Relaxed structures: Sc4ZrAg3

One point defect at a time was put into Sc4ZrAg3: Zr vacancy; Ag vacancy (14-fold site). The perfect cell has 32 atoms. Its lattice was held, and the atoms relaxed.

Sc4ZrAg3 (P4/mmm), relaxed in r2SCAN:
{"group": "P4/mmm", "cell": {"a": 3.329, "c": 15.102}, "sites": [["Ag", "1d", 0.5, 0.5, 0.5], ["Ag", "2h", 0.5, 0.5, 0.2644], ["Sc", "2g", 0, 0, 0.1446], ["Sc", "2g", 0, 0, 0.3816], ["Zr", "1c", 0.5, 0.5, 0]]}

A neutral Zr vacancy in Sc4ZrAg3 (P4/mmm), 32-atom cell, relaxed in r2SCAN:
{"group": "I4/mmm", "cell": {"a": 6.657, "c": 30.203}, "sites": [["Ag", "4d", 0, 0.5, 0.25], ["Ag", "4e", 0, 0, 0.1257], ["Ag", "4e", 0, 0, 0.2545], ["Ag", "4e", 0, 0, 0.3645], ["Ag", "8g", 0, 0.5, 0.1299], ["Sc", "16m", 0.2457, 0.2457, 0.19], ["Sc", "16m", 0.2479, 0.2479, 0.4297], ["Zr", "2a", 0, 0, 0], ["Zr", "4c", 0, 0.5, 0]]}

A neutral Zr vacancy in Sc4ZrAg3 (P4/mmm), 32-atom cell, relaxed in PBEsol:
{"group": "I4/mmm", "cell": {"a": 6.576, "c": 29.815}, "sites": [["Ag", "4d", 0, 0.5, 0.25], ["Ag", "4e", 0, 0, 0.1249], ["Ag", "4e", 0, 0, 0.2543], ["Ag", "4e", 0, 0, 0.3654], ["Ag", "8g", 0, 0.5, 0.1291], ["Sc", "16m", 0.2455, 0.2455, 0.1896], ["Sc", "16m", 0.2468, 0.2468, 0.431], ["Zr", "2a", 0, 0, 0], ["Zr", "4c", 0, 0.5, 0]]}

A neutral Ag vacancy (14-fold site) in Sc4ZrAg3 (P4/mmm), 32-atom cell, relaxed in r2SCAN:
{"group": "I4/mmm", "cell": {"a": 6.657, "c": 30.203}, "sites": [["Ag", "2a", 0, 0, 0], ["Ag", "4c", 0, 0.5, 0], ["Ag", "4e", 0, 0, 0.1129], ["Ag", "4e", 0, 0, 0.3817], ["Ag", "8g", 0, 0.5, 0.1164], ["Sc", "16m", 0.2447, 0.2447, 0.4431], ["Sc", "16m", 0.2483, 0.2483, 0.1767], ["Zr", "4d", 0, 0.5, 0.25], ["Zr", "4e", 0, 0, 0.2522]]}

A neutral Ag vacancy (14-fold site) in Sc4ZrAg3 (P4/mmm), 32-atom cell, relaxed in PBEsol:
{"group": "I4/mmm", "cell": {"a": 6.576, "c": 29.815}, "sites": [["Ag", "2a", 0, 0, 0], ["Ag", "4c", 0, 0.5, 0], ["Ag", "4e", 0, 0, 0.1137], ["Ag", "4e", 0, 0, 0.3809], ["Ag", "8g", 0, 0.5, 0.1171], ["Sc", "16m", 0.2444, 0.2444, 0.4427], ["Sc", "16m", 0.2481, 0.2481, 0.1778], ["Zr", "4d", 0, 0.5, 0.25], ["Zr", "4e", 0, 0, 0.2519]]}
